Relaxed structures: Mg4Rh2Ag3

Films of Mg4Rh2Ag3 with (10-10) faces were cut to different thicknesses. Each has the bulk's composition, and bare surfaces. Indices refer to the conventional cell of the ordered crystal (P-3m1). The in-plane lattice was held at the bulk's, and all atoms relaxed.

Mg4Rh2Ag3 (P-3m1), relaxed in PBEsol (VASP):
{"group": "P-3m1", "cell": {"a": 4.442, "c": 8.44}, "sites": [["Ag", "1a", 0, 0, 0], ["Ag", "2d", "1/3", "2/3", 0.44], ["Mg", "2c", 0, 0, 0.3223], ["Mg", "2d", "1/3", "2/3", 0.1116], ["Rh", "2d", "1/3", "2/3", 0.7845]]}

The (10-10) surface of Mg4Rh2Ag3 (P-3m1), 3.8 Å film, relaxed in r2SCAN (VASP):
9
Lattice="4.4551 0 0 0 8.5023 0 0 0 15.5648" pbc="T T F"
Mg 0 0.343 6.085
Ag 0 4.005 6.462
Mg 2.228 5.806 6.626
Rh 0 6.686 7.427
Ag 2.228 0 7.782
Rh 0 1.816 8.138
Mg 2.228 2.696 8.939
Ag 0 4.497 9.103
Mg 0 8.159 9.48

The (10-10) surface of Mg4Rh2Ag3 (P-3m1), 3.8 Å film, relaxed in PBEsol (VASP):
9
Lattice="4.4422 0 0 0 8.4398 0 0 0 15.5648" pbc="T T F"
Mg 0 0.645 6.093
Ag 0 3.781 6.538
Mg 2.221 5.617 6.849
Rh 0 6.738 7.237
Ag 2.221 0 7.782
Rh 0 1.701 8.328
Mg 2.221 2.823 8.716
Ag 0 4.659 9.027
Mg 0 7.794 9.472

The (10-10) surface of Mg4Rh2Ag3 (P-3m1), 7.7 Å film, relaxed in r2SCAN (VASP):
18
Lattice="4.4551 0 0 0 8.5023 0 0 0 19.4119" pbc="T T F"
Mg 0 0.832 6.366
Ag 0 3.991 6.661
Rh 0 6.732 6.825
Mg 2.228 2.648 7.591
Ag 2.228 8.407 7.613
Mg 2.228 5.744 7.848
Rh 0 1.851 8.782
Mg 0 7.618 9.208
Ag 0 4.901 9.272
Ag 2.228 3.601 10.14
Mg 2.228 0.885 10.204
Rh 2.228 6.651 10.629
Mg 0 2.759 11.564
Ag 0 0.096 11.798
Mg 0 5.855 11.821
Rh 2.228 1.771 12.587
Ag 2.228 4.512 12.75
Mg 2.228 7.671 13.045

The (10-10) surface of Mg4Rh2Ag3 (P-3m1), 7.7 Å film, relaxed in PBEsol (VASP):
18
Lattice="4.4422 0 0 0 8.4398 0 0 0 19.4119" pbc="T T F"
Mg 0 0.855 6.334
Ag 0 3.99 6.688
Rh 0 6.706 6.854
Mg 2.221 2.64 7.569
Ag 2.221 8.347 7.599
Mg 2.221 5.693 7.865
Rh 0 1.855 8.768
Mg 0 7.568 9.232
Ag 0 4.867 9.289
Ag 2.221 3.572 10.123
Mg 2.221 0.872 10.18
Rh 2.221 6.584 10.644
Mg 0 2.747 11.547
Ag 0 0.093 11.813
Mg 0 5.799 11.843
Rh 2.221 1.734 12.558
Ag 2.221 4.45 12.724
Mg 2.221 7.585 13.078

The (10-10) surface of Mg4Rh2Ag3 (P-3m1), 11.5 Å film, relaxed in r2SCAN (VASP):
27
Lattice="4.4551 0 0 0 8.5023 0 0 0 23.259" pbc="T T F"
Mg 0 0.909 6.391
Ag 0 4.005 6.592
Rh 0 6.775 6.737
Ag 2.228 8.475 7.642
Mg 2.228 2.739 7.749
Mg 2.228 5.79 7.702
Rh 0 1.837 8.87
Mg 0 7.597 9.111
Ag 0 4.857 9.179
Mg 2.228 0.923 10.27
Ag 2.228 3.731 10.324
Rh 2.228 6.663 10.424
Mg 0 2.708 11.508
Ag 0 0 11.63
Mg 0 5.794 11.751
Rh 2.228 1.839 12.835
Ag 2.228 4.771 12.935
Mg 2.228 7.579 12.989
Mg 0 0.905 14.148
Ag 0 3.646 14.08
Rh 0 6.666 14.389
Mg 2.228 5.763 15.51
Ag 2.228 0.028 15.617
Mg 2.228 2.712 15.557
Rh 0 1.727 16.522
Ag 0 4.497 16.667
Mg 0 7.593 16.868

The (10-10) surface of Mg4Rh2Ag3 (P-3m1), 11.5 Å film, relaxed in PBEsol (VASP):
27
Lattice="4.4422 0 0 0 8.4398 0 0 0 23.259" pbc="T T F"
Mg 0 0.965 6.374
Ag 0 4.032 6.603
Rh 0 6.776 6.752
Ag 2.221 0.011 7.643
Mg 2.221 2.768 7.749
Mg 2.221 5.775 7.707
Rh 0 1.866 8.867
Mg 0 7.571 9.122
Ag 0 4.84 9.182
Mg 2.221 0.939 10.265
Ag 2.221 3.732 10.324
Rh 2.221 6.622 10.43
Mg 0 2.702 11.505
Ag 0 0 11.63
Mg 0 5.737 11.754
Rh 2.221 1.818 12.829
Ag 2.221 4.708 12.935
Mg 2.221 7.501 12.994
Mg 0 0.869 14.137
Ag 0 3.6 14.077
Rh 0 6.574 14.392
Mg 2.221 5.672 15.51
Mg 2.221 2.665 15.552
Ag 2.221 8.429 15.616
Rh 0 1.663 16.507
Ag 0 4.407 16.656
Mg 0 7.475 16.885

The (10-10) surface of Mg4Rh2Ag3 (P-3m1), 15.4 Å film, relaxed in r2SCAN (VASP):
36
Lattice="4.4551 0 0 0 8.5023 0 0 0 27.1062" pbc="T T F"
Mg 0 0.903 6.421
Ag 0 3.992 6.586
Rh 0 6.765 6.725
Ag 2.228 8.469 7.647
Mg 2.228 5.786 7.686
Mg 2.228 2.742 7.776
Rh 0 1.829 8.896
Mg 0 7.585 9.102
Ag 0 4.837 9.159
Mg 2.228 0.931 10.273
Ag 2.228 3.73 10.35
Rh 2.228 6.659 10.399
Ag 0 0.013 11.619
Mg 0 2.721 11.565
Mg 0 5.783 11.693
Rh 2.228 1.822 12.867
Ag 2.228 4.78 12.943
Mg 2.228 7.566 12.927
Mg 0 0.937 14.179
Ag 0 3.722 14.163
Rh 0 6.68 14.239
Mg 2.228 2.719 15.414
Mg 2.228 5.782 15.542
Ag 2.228 8.489 15.487
Rh 0 1.843 16.707
Ag 0 4.772 16.756
Mg 0 7.571 16.833
Ag 2.228 3.665 17.947
Mg 2.228 0.917 18.005
Rh 2.228 6.674 18.21
Mg 0 5.76 19.33
Mg 0 2.716 19.42
Ag 0 0.033 19.459
Rh 2.228 1.738 20.382
Ag 2.228 4.51 20.52
Mg 2.228 7.6 20.685

The (10-10) surface of Mg4Rh2Ag3 (P-3m1), 15.4 Å film, relaxed in PBEsol (VASP):
36
Lattice="4.4422 0 0 0 8.4398 0 0 0 27.1062" pbc="T T F"
Mg 0 0.911 6.413
Ag 0 3.969 6.614
Rh 0 6.719 6.751
Mg 2.221 5.724 7.693
Ag 2.221 8.397 7.663
Mg 2.221 2.723 7.78
Rh 0 1.827 8.906
Mg 0 7.535 9.123
Ag 0 4.799 9.173
Mg 2.221 0.925 10.279
Ag 2.221 3.708 10.349
Rh 2.221 6.598 10.403
Ag 0 0.016 11.634
Mg 0 2.716 11.57
Mg 0 5.732 11.702
Rh 2.221 1.813 12.863
Ag 2.221 4.726 12.938
Mg 2.221 7.501 12.926
Mg 0 0.939 14.18
Ag 0 3.713 14.169
Rh 0 6.626 14.243
Mg 2.221 2.708 15.405
Mg 2.221 5.724 15.536
Ag 2.221 8.424 15.472
Rh 0 1.842 16.703
Ag 0 4.732 16.757
Mg 0 7.514 16.827
Ag 2.221 3.641 17.933
Mg 2.221 0.905 17.983
Rh 2.221 6.612 18.2
Mg 0 5.717 19.327
Ag 0 0.042 19.443
Mg 0 2.716 19.413
Rh 2.221 1.721 20.356
Ag 2.221 4.471 20.492
Mg 2.221 7.528 20.693
